Relaxed structures: La3Pt3P2

The outermost plane of Pt on both faces of a (001) film of La3Pt3P2 was replaced by Pd, Ag or Au. The film has 8 atoms in its cell. They relaxed, at the in-plane lattice that an earlier step gave it.

A (001) film of La3Pt3P2, about 8 Å thick (on the ordered crystal's own axes), relaxed in PBEsol (our DFT code):
8
Lattice="5.8631 -0.0002 0 -1.4767 3.8907 0 0 0 18.8453" pbc="T T F"
Pt 3.52 3.562 6.607
P 3.485 1.323 7.03
La 0.584 2.447 7.185
Pt 2.017 0.766 9.423
La 3.433 3.529 9.423
La 0.584 2.447 11.66
P 3.485 1.323 11.816
Pt 3.52 3.562 12.239

A (001) film of La3Pt3P2, about 8 Å thick (on the ordered crystal's own axes), relaxed in r2SCAN (VASP):
8
Lattice="5.8631 -0.0002 0 -1.4767 3.8907 0 0 0 18.8453" pbc="T T F"
Pt 3.556 3.575 6.552
P 3.53 1.34 6.851
La 0.597 2.452 7.111
Pt 1.902 0.722 9.423
La 3.361 3.501 9.423
La 0.597 2.452 11.734
P 3.53 1.34 11.995
Pt 3.556 3.575 12.293

A (001) film of La3Pt3P2, about 8 Å thick (on the ordered crystal's own axes), with Pd for the outermost Pt, relaxed in PBEsol (our DFT code):
8
Lattice="5.8631 -0.0002 0 -1.4767 3.8907 0 0 0 18.6326" pbc="T T F"
Pd 3.409 3.52 6.355
P 3.598 1.366 7.158
La 0.594 2.451 7.179
Pt 1.95 0.74 9.316
La 3.476 3.545 9.316
P 3.598 1.366 11.475
La 0.594 2.451 11.454
Pd 3.409 3.52 12.277

A (001) film of La3Pt3P2, about 8 Å thick (on the ordered crystal's own axes), with Pd for the outermost Pt, relaxed in r2SCAN (VASP):
8
Lattice="5.8631 -0.0002 0 -1.4767 3.8907 0 0 0 18.6326" pbc="T T F"
Pd 3.435 3.529 6.273
P 3.617 1.373 7.078
La 0.601 2.454 7.121
Pt 1.88 0.714 9.316
La 3.443 3.533 9.316
La 0.601 2.454 11.511
P 3.617 1.373 11.554
Pd 3.435 3.529 12.36

A (001) film of La3Pt3P2, about 8 Å thick (on the ordered crystal's own axes), with Ag for the outermost Pt, relaxed in PBEsol (our DFT code):
8
Lattice="5.8631 -0.0002 0 -1.4767 3.8907 0 0 0 18.6326" pbc="T T F"
Ag 3.582 3.585 6.21
La 0.596 2.452 7.19
P 3.446 1.308 7.27
Pt 1.895 0.719 9.316
La 3.485 3.548 9.316
P 3.446 1.308 11.363
La 0.596 2.452 11.443
Ag 3.582 3.585 12.423

A (001) film of La3Pt3P2, about 8 Å thick (on the ordered crystal's own axes), with Ag for the outermost Pt, relaxed in r2SCAN (VASP):
8
Lattice="5.8631 -0.0002 0 -1.4767 3.8907 0 0 0 18.6326" pbc="T T F"
Ag 3.621 3.6 6.103
La 0.598 2.453 7.117
P 3.443 1.307 7.232
Pt 1.85 0.702 9.316
La 3.456 3.537 9.316
P 3.443 1.307 11.401
La 0.598 2.453 11.516
Ag 3.621 3.6 12.53

A (001) film of La3Pt3P2, about 8 Å thick (on the ordered crystal's own axes), with Au for the outermost Pt, relaxed in PBEsol (our DFT code):
8
Lattice="5.8631 -0.0002 0 -1.4767 3.8907 0 0 0 18.6326" pbc="T T F"
Au 3.692 3.627 6.345
La 0.592 2.45 7.046
P 3.355 1.273 7.262
Pt 1.891 0.718 9.316
La 3.46 3.539 9.316
P 3.355 1.273 11.37
La 0.592 2.45 11.587
Au 3.692 3.627 12.288

A (001) film of La3Pt3P2, about 8 Å thick (on the ordered crystal's own axes), with Au for the outermost Pt, relaxed in r2SCAN (VASP):
8
Lattice="5.8631 -0.0002 0 -1.4767 3.8907 0 0 0 18.6326" pbc="T T F"
Au 3.748 3.648 6.243
La 0.601 2.454 6.909
P 3.306 1.255 7.275
Pt 1.864 0.708 9.316
La 3.454 3.537 9.316
P 3.306 1.255 11.357
La 0.601 2.454 11.723
Au 3.748 3.648 12.39
